Trigonal CaLaSbTe from first principles

CaLaSbTe was built from CaLaAsTe (R3m) by replacing As by Sb.

Method
We optimised the atoms and lattice with plane-wave r2SCAN in VASP, keeping the symmetry. We then ran the hybrid HSE06 (VASP) on the result. For comparison we relaxed it with PBEsol (VASP).

Computing times, on virtual CPUs of a shared Intel Xeon server
Method | k-points | One run
r2SCAN (VASP) | 8×8×8 | 4 min on 1 CPU
PBEsol (VASP) | 8×8×8 | 76 s on 1 CPU
MVS (VASP) | 8×8×8 | 3.2 min on 1 CPU
LAK (VASP) | 8×8×8 | 4.3 min on 1 CPU
HSE06 (VASP) | 4×4×4 | 6 min on 2 CPUs
Hartree-Fock (VASP) | 4×4×4 | 9.6 min on 2 CPUs
One run is the wall time to compute the 4-atom cell from scratch, at fixed geometry with those k-points, plus any analysis of its bands, orbitals and charges, which differs between methods.

Spin-orbit coupling is left out of the properties listed below, though the crystal holds Sb and Te.

Structure
{"space_group": "R3m (No. 160, hexagonal axes)", "abc_angstrom": [4.613, 4.613, 22.372], "angles": [90, 90, 120], "sites": [["Ca", "3a", 0, 0, 0.004], ["Sb", "3a", 0, 0, 0.2575], ["Te", "3a", 0, 0, 0.756], ["La", "3a", 0, 0, 0.5122]]}

Ca has 3 Sb at 3.21 and 3 Te at 3.28 Å; La has 3 Sb at 3.19 and 3 Te at 3.33 Å.

Stability
At 0 K, LDA in the program GPAW finds no imaginary vibration at the zone centre.

Properties
Property | Method and value
Band gap (eV) | r2SCAN gives 0.72, HSE06 gives 0.87, PBEsol gives 0.25
Formation energy (eV/atom) | r2SCAN gives −1.671, PBEsol gives −1.393
Volume per atom (Å³) | r2SCAN gives 34.36, PBEsol gives 32.78
Harmonic-mean electron mass (m_e) | r2SCAN gives 0.314
Harmonic-mean hole mass (m_e) | r2SCAN gives 0.53

In r2SCAN the gap is indirect; the valence edge is mainly Sb p and Te p; the conduction edge is mainly La d and Ca d. Hartree-Fock typically makes a semiconductor's gap 5.9 eV too wide. Hartree-Fock in the program VASP disagrees on the band gap, giving 5.55 eV.